Relaxed structures: Co2Al5

In Co2Al5, every Co atom was replaced by Ti, Cu or Ag. Each began in the structure of Co2Al5, and the atoms and the lattice relaxed within its symmetry.

Co2Al5 (C2/m), relaxed in r2SCAN (our DFT code):
{"group": "C2/m", "cell": {"a": 8.398, "b": 3.588, "c": 6.088, "beta": 97.42}, "sites": [["Al", "2c", 0, 0, 0.5], ["Al", "4i", 0.1341, 0, 0.9314], ["Al", "4i", 0.2167, 0.5, 0.6488], ["Co", "4i", 0.0792, 0.5, 0.2233]]}

Co2Al5 (C2/m), relaxed in PBEsol (our DFT code):
{"group": "C2/m", "cell": {"a": 8.404, "b": 3.579, "c": 6.104, "beta": 97.39}, "sites": [["Al", "2c", 0, 0, 0.5], ["Al", "4i", 0.1337, 0, 0.9314], ["Al", "4i", 0.2171, 0.5, 0.6491], ["Co", "4i", 0.0795, 0.5, 0.2231]]}

Co2Al5 (C2/m), relaxed in rVV10 (VASP):
{"group": "C2/m", "cell": {"a": 8.481, "b": 3.621, "c": 6.146, "beta": 97.14}, "sites": [["Al", "2c", 0, 0, 0.5], ["Al", "4i", 0.1346, 0, 0.9315], ["Al", "4i", 0.2164, 0.5, 0.6487], ["Co", "4i", 0.0786, 0.5, 0.2238]]}

Co2Al5 (C2/m), relaxed in r2SCAN+rVV10 (our DFT code):
{"group": "C2/m", "cell": {"a": 8.385, "b": 3.582, "c": 6.079, "beta": 97.45}, "sites": [["Al", "2c", 0, 0, 0.5], ["Al", "4i", 0.1341, 0, 0.9314], ["Al", "4i", 0.2167, 0.5, 0.6488], ["Co", "4i", 0.0791, 0.5, 0.223]]}

Co2Al5 (C2/m), relaxed in HSE06 (our DFT code):
{"group": "C2/m", "cell": {"a": 8.381, "b": 3.588, "c": 6.079, "beta": 97.17}, "sites": [["Al", "2c", 0, 0, 0.5], ["Al", "4i", 0.1339, 0, 0.9314], ["Al", "4i", 0.2174, 0.5, 0.6499], ["Co", "4i", 0.0778, 0.5, 0.2238]]}

Co2Al5 (C2/m), relaxed in HISS (our DFT code):
{"group": "C2/m", "cell": {"a": 8.352, "b": 3.56, "c": 6.054, "beta": 97.28}, "sites": [["Al", "2c", 0, 0, 0.5], ["Al", "4i", 0.1335, 0, 0.9314], ["Al", "4i", 0.218, 0.5, 0.6501], ["Co", "4i", 0.0774, 0.5, 0.2227]]}

Co2Al5 (C2/m), relaxed in LDA (CP2K):
{"group": "C2/m", "cell": {"a": 8.293, "b": 3.535, "c": 6.025, "beta": 97.29}, "sites": [["Al", "2c", 0, 0, 0.5], ["Al", "4i", 0.134, 0, 0.9316], ["Al", "4i", 0.2168, 0.5, 0.6491], ["Co", "4i", 0.0791, 0.5, 0.2231]]}

Ti2Al5 (C2/m), relaxed in r2SCAN (our DFT code):
{"group": "C2/m", "cell": {"a": 9.489, "b": 3.833, "c": 6.173, "beta": 98.06}, "sites": [["Al", "2c", 0, 0, 0.5], ["Al", "4i", 0.1449, 0, 0.9303], ["Al", "4i", 0.2182, 0.5, 0.6485], ["Ti", "4i", 0.0647, 0.5, 0.2216]]}

Ti2Al5 (C2/m), relaxed in PBEsol (our DFT code):
{"group": "C2/m", "cell": {"a": 9.479, "b": 3.824, "c": 6.156, "beta": 98.09}, "sites": [["Al", "2c", 0, 0, 0.5], ["Al", "4i", 0.1437, 0, 0.9309], ["Al", "4i", 0.2185, 0.5, 0.6487], ["Ti", "4i", 0.0644, 0.5, 0.2218]]}

Ti2Al5 (C2/m), relaxed in r2SCAN+rVV10 (our DFT code):
{"group": "C2/m", "cell": {"a": 9.474, "b": 3.827, "c": 6.166, "beta": 98.05}, "sites": [["Al", "2c", 0, 0, 0.5], ["Al", "4i", 0.145, 0, 0.9303], ["Al", "4i", 0.2181, 0.5, 0.6485], ["Ti", "4i", 0.0647, 0.5, 0.2216]]}

Ti2Al5 (C2/m), relaxed in HSE06 (our DFT code):
{"group": "C2/m", "cell": {"a": 9.544, "b": 3.835, "c": 6.147, "beta": 98.09}, "sites": [["Al", "2c", 0, 0, 0.5], ["Al", "4i", 0.1429, 0, 0.9307], ["Al", "4i", 0.2175, 0.5, 0.6508], ["Ti", "4i", 0.0656, 0.5, 0.221]]}

Ti2Al5 (C2/m), relaxed in HISS (our DFT code):
{"group": "C2/m", "cell": {"a": 9.496, "b": 3.816, "c": 6.15, "beta": 98.32}, "sites": [["Al", "2c", 0, 0, 0.5], ["Al", "4i", 0.1449, 0, 0.9309], ["Al", "4i", 0.2171, 0.5, 0.6488], ["Ti", "4i", 0.0646, 0.5, 0.2194]]}

Cu2Al5 (C2/m), relaxed in r2SCAN (our DFT code):
{"group": "C2/m", "cell": {"a": 8.654, "b": 3.833, "c": 6.182, "beta": 97.25}, "sites": [["Al", "2c", 0, 0, 0.5], ["Al", "4i", 0.1391, 0, 0.9297], ["Al", "4i", 0.2135, 0.5, 0.6432], ["Cu", "4i", 0.0753, 0.5, 0.2122]]}

Cu2Al5 (C2/m), relaxed in PBEsol (our DFT code):
{"group": "C2/m", "cell": {"a": 8.655, "b": 3.835, "c": 6.187, "beta": 97.21}, "sites": [["Al", "2c", 0, 0, 0.5], ["Al", "4i", 0.1388, 0, 0.9298], ["Al", "4i", 0.2136, 0.5, 0.6432], ["Cu", "4i", 0.0753, 0.5, 0.2106]]}

Cu2Al5 (C2/m), relaxed in r2SCAN+rVV10 (our DFT code):
{"group": "C2/m", "cell": {"a": 8.638, "b": 3.825, "c": 6.17, "beta": 97.27}, "sites": [["Al", "2c", 0, 0, 0.5], ["Al", "4i", 0.1391, 0, 0.9297], ["Al", "4i", 0.2136, 0.5, 0.6432], ["Cu", "4i", 0.0752, 0.5, 0.212]]}

Cu2Al5 (C2/m), relaxed in HSE06 (our DFT code):
{"group": "C2/m", "cell": {"a": 8.643, "b": 3.887, "c": 6.282, "beta": 96.39}, "sites": [["Al", "2c", 0, 0, 0.5], ["Al", "4i", 0.1403, 0, 0.929], ["Al", "4i", 0.2125, 0.5, 0.6437], ["Cu", "4i", 0.0749, 0.5, 0.2099]]}

Cu2Al5 (C2/m), relaxed in HISS (our DFT code):
{"group": "C2/m", "cell": {"a": 8.623, "b": 3.879, "c": 6.265, "beta": 96.39}, "sites": [["Al", "2c", 0, 0, 0.5], ["Al", "4i", 0.1405, 0, 0.9288], ["Al", "4i", 0.2125, 0.5, 0.6437], ["Cu", "4i", 0.0749, 0.5, 0.2102]]}

Ag2Al5 (C2/m), relaxed in PBEsol (our DFT code):
{"group": "C2/m", "cell": {"a": 8.967, "b": 4.006, "c": 6.452, "beta": 97.0}, "sites": [["Ag", "4i", 0.0778, 0.5, 0.2116], ["Al", "2c", 0, 0, 0.5], ["Al", "4i", 0.1416, 0, 0.9252], ["Al", "4i", 0.2114, 0.5, 0.6398]]}

Ag2Al5 (C2/m), relaxed in rVV10 (VASP):
{"group": "C2/m", "cell": {"a": 9.114, "b": 4.062, "c": 6.523, "beta": 97.22}, "sites": [["Ag", "4i", 0.0767, 0.5, 0.2137], ["Al", "2c", 0, 0, 0.5], ["Al", "4i", 0.143, 0, 0.925], ["Al", "4i", 0.2118, 0.5, 0.6405]]}

Ag2Al5 (C2/m), relaxed in r2SCAN+rVV10 (our DFT code):
{"group": "C2/m", "cell": {"a": 8.968, "b": 4.008, "c": 6.436, "beta": 97.09}, "sites": [["Ag", "4i", 0.0767, 0.5, 0.2129], ["Al", "2c", 0, 0, 0.5], ["Al", "4i", 0.1426, 0, 0.9253], ["Al", "4i", 0.2119, 0.5, 0.6403]]}

Ag2Al5 (C2/m), relaxed in HSE06 (our DFT code):
{"group": "C2/m", "cell": {"a": 8.989, "b": 4.048, "c": 6.531, "beta": 96.59}, "sites": [["Ag", "4i", 0.0769, 0.5, 0.2112], ["Al", "2c", 0, 0, 0.5], ["Al", "4i", 0.1426, 0, 0.9246], ["Al", "4i", 0.2115, 0.5, 0.6397]]}

Ag2Al5 (C2/m), relaxed in HISS (our DFT code):
{"group": "C2/m", "cell": {"a": 8.978, "b": 4.043, "c": 6.513, "beta": 96.66}, "sites": [["Ag", "4i", 0.0764, 0.5, 0.2115], ["Al", "2c", 0, 0, 0.5], ["Al", "4i", 0.1431, 0, 0.9245], ["Al", "4i", 0.2117, 0.5, 0.6398]]}

Ag2Al5 (C2/m), relaxed in LDA (CP2K):
{"group": "C2/m", "cell": {"a": 8.866, "b": 3.97, "c": 6.406, "beta": 96.85}, "sites": [["Ag", "4i", 0.0783, 0.5, 0.211], ["Al", "2c", 0, 0, 0.5], ["Al", "4i", 0.1414, 0, 0.9246], ["Al", "4i", 0.211, 0.5, 0.6389]]}

Ag2Al5 (C2/m), held on the lattice of Co2Al5, relaxed in r2SCAN (our DFT code):
{"group": "C2/m", "cell": {"a": 8.398, "b": 3.588, "c": 6.088, "beta": 97.42}, "sites": [["Ag", "4i", 0.0757, 0.5, 0.2138], ["Al", "2c", 0, 0, 0.5], ["Al", "4i", 0.1427, 0, 0.9244], ["Al", "4i", 0.2129, 0.5, 0.6397]]}

Ag2Al5 (C2/m), held on the lattice of Co2Al5, relaxed in PBEsol (our DFT code):
{"group": "C2/m", "cell": {"a": 8.405, "b": 3.579, "c": 6.104, "beta": 97.39}, "sites": [["Ag", "4i", 0.0762, 0.5, 0.2131], ["Al", "2c", 0, 0, 0.5], ["Al", "4i", 0.1422, 0, 0.9242], ["Al", "4i", 0.2128, 0.5, 0.6394]]}

Ag2Al5 (C2/m), held on the lattice of Co2Al5, relaxed in r2SCAN+rVV10 (our DFT code):
{"group": "C2/m", "cell": {"a": 8.385, "b": 3.583, "c": 6.079, "beta": 97.45}, "sites": [["Ag", "4i", 0.0756, 0.5, 0.2138], ["Al", "2c", 0, 0, 0.5], ["Al", "4i", 0.1427, 0, 0.9244], ["Al", "4i", 0.213, 0.5, 0.6397]]}

Ag2Al5 (C2/m), held on the lattice of Co2Al5, relaxed in HSE06 (our DFT code):
{"group": "C2/m", "cell": {"a": 8.383, "b": 3.587, "c": 6.08, "beta": 97.18}, "sites": [["Ag", "4i", 0.0761, 0.5, 0.2127], ["Al", "2c", 0, 0, 0.5], ["Al", "4i", 0.1428, 0, 0.9241], ["Al", "4i", 0.2127, 0.5, 0.6392]]}

Ag2Al5 (C2/m), held on the lattice of Co2Al5, relaxed in HISS (our DFT code):
{"group": "C2/m", "cell": {"a": 8.354, "b": 3.559, "c": 6.055, "beta": 97.28}, "sites": [["Ag", "4i", 0.076, 0.5, 0.2127], ["Al", "2c", 0, 0, 0.5], ["Al", "4i", 0.143, 0, 0.9239], ["Al", "4i", 0.2128, 0.5, 0.6392]]}
